Relaxed structures: ThWB4

Films of ThWB4 with (010) faces were cut to different thicknesses. Each has the bulk's composition, and bare surfaces. The in-plane lattice was held at the bulk's, and all atoms relaxed.

The (010) surface of ThWB4 (Cmmm), 4.8 Å film, relaxed in r2SCAN:
12
Lattice="3.7632 0 0 0 7.5106 0 0 0 16.7994" pbc="T T F"
Th 0 0 6.48
B 1.882 2.013 7.024
B 1.882 5.498 7.024
B 1.882 3.755 7.474
B 1.882 0.889 8.4
W 0 2.493 8.4
W 0 5.018 8.4
B 1.882 6.622 8.4
B 1.882 3.755 9.326
B 1.882 2.013 9.775
B 1.882 5.498 9.775
Th 0 0 10.319

The (010) surface of ThWB4 (Cmmm), 4.8 Å film, relaxed in PBEsol:
12
Lattice="3.7223 0 0 0 7.4767 0 0 0 16.7994" pbc="T T F"
Th 0 0 6.505
B 1.861 2.002 7.037
B 1.861 5.475 7.037
B 1.861 3.738 7.48
B 1.861 0.884 8.4
W 0 2.471 8.4
W 0 5.005 8.4
B 1.861 6.592 8.4
B 1.861 3.738 9.32
B 1.861 2.002 9.762
B 1.861 5.475 9.762
Th 0 0 10.294

The (010) surface of ThWB4 (Cmmm), 9.6 Å film, relaxed in r2SCAN:
24
Lattice="3.7632 0 0 0 7.5106 0 0 0 21.6008" pbc="T T F"
Th 0 0 6.458
B 1.882 1.975 6.99
B 1.882 5.536 6.99
B 1.882 3.755 7.451
W 0 2.491 8.306
W 0 5.02 8.306
B 1.882 0.927 8.428
B 1.882 6.583 8.428
B 1.882 3.755 9.228
B 1.882 2.088 9.882
B 1.882 5.423 9.882
Th 0 0 10.328
Th 0 3.755 11.273
B 1.882 1.667 11.719
B 1.882 5.843 11.719
B 1.882 0 12.373
B 1.882 2.828 13.173
B 1.882 4.682 13.173
W 0 1.264 13.294
W 0 6.246 13.294
B 1.882 0 14.15
B 1.882 1.781 14.611
B 1.882 5.73 14.611
Th 0 3.755 15.143

The (010) surface of ThWB4 (Cmmm), 9.6 Å film, relaxed in PBEsol:
24
Lattice="3.7223 0 0 0 7.4767 0 0 0 21.6008" pbc="T T F"
Th 0 0 6.498
B 1.861 1.966 7.017
B 1.861 5.511 7.017
B 1.861 3.738 7.464
W 0 2.472 8.321
W 0 5.005 8.321
B 1.861 0.92 8.44
B 1.861 6.557 8.44
B 1.861 3.738 9.238
B 1.861 2.075 9.889
B 1.861 5.402 9.889
Th 0 0 10.33
Th 0 3.738 11.271
B 1.861 1.663 11.711
B 1.861 5.813 11.711
B 1.861 0 12.363
B 1.861 2.819 13.161
B 1.861 4.658 13.161
W 0 1.266 13.28
W 0 6.21 13.28
B 1.861 0 14.136
B 1.861 1.772 14.584
B 1.861 5.704 14.584
Th 0 3.738 15.103

The (010) surface of ThWB4 (Cmmm), 14.4 Å film, relaxed in r2SCAN:
36
Lattice="3.7632 0 0 0 7.5106 0 0 0 26.4023" pbc="T T F"
Th 0 0 6.445
B 1.882 1.976 6.975
B 1.882 5.535 6.975
B 1.882 3.755 7.434
W 0 2.49 8.298
W 0 5.021 8.298
B 1.882 0.931 8.41
B 1.882 6.58 8.41
B 1.882 3.755 9.214
B 1.882 2.095 9.873
B 1.882 5.416 9.873
Th 0 0 10.282
Th 0 3.755 11.257
B 1.882 1.664 11.7
B 1.882 5.847 11.7
B 1.882 0 12.333
W 0 1.278 13.201
B 1.882 2.796 13.201
B 1.882 4.715 13.201
W 0 6.232 13.201
B 1.882 0 14.07
B 1.882 1.664 14.703
B 1.882 5.847 14.703
Th 0 3.755 15.145
Th 0 0 16.121
B 1.882 2.095 16.529
B 1.882 5.416 16.529
B 1.882 3.755 17.188
B 1.882 0.931 17.992
B 1.882 6.58 17.992
W 0 2.49 18.104
W 0 5.021 18.104
B 1.882 3.755 18.969
B 1.882 1.976 19.427
B 1.882 5.535 19.427
Th 0 0 19.958

The (010) surface of ThWB4 (Cmmm), 14.4 Å film, relaxed in PBEsol:
36
Lattice="3.7223 0 0 0 7.4767 0 0 0 26.4023" pbc="T T F"
Th 0 0 6.497
B 1.861 1.967 7.016
B 1.861 5.509 7.016
B 1.861 3.738 7.461
W 0 2.472 8.323
W 0 5.005 8.323
B 1.861 0.922 8.435
B 1.861 6.554 8.435
B 1.861 3.738 9.237
B 1.861 2.081 9.893
B 1.861 5.396 9.893
Th 0 0 10.301
Th 0 3.738 11.273
B 1.861 1.661 11.704
B 1.861 5.815 11.704
B 1.861 0 12.334
W 0 1.28 13.201
B 1.861 2.791 13.201
B 1.861 4.686 13.201
W 0 6.197 13.201
B 1.861 0 14.068
B 1.861 1.661 14.698
B 1.861 5.815 14.698
Th 0 3.738 15.129
Th 0 0 16.101
B 1.861 2.081 16.51
B 1.861 5.396 16.51
B 1.861 3.738 17.166
B 1.861 0.922 17.967
B 1.861 6.554 17.967
W 0 2.472 18.08
W 0 5.005 18.08
B 1.861 3.738 18.942
B 1.861 1.967 19.386
B 1.861 5.509 19.386
Th 0 0 19.906
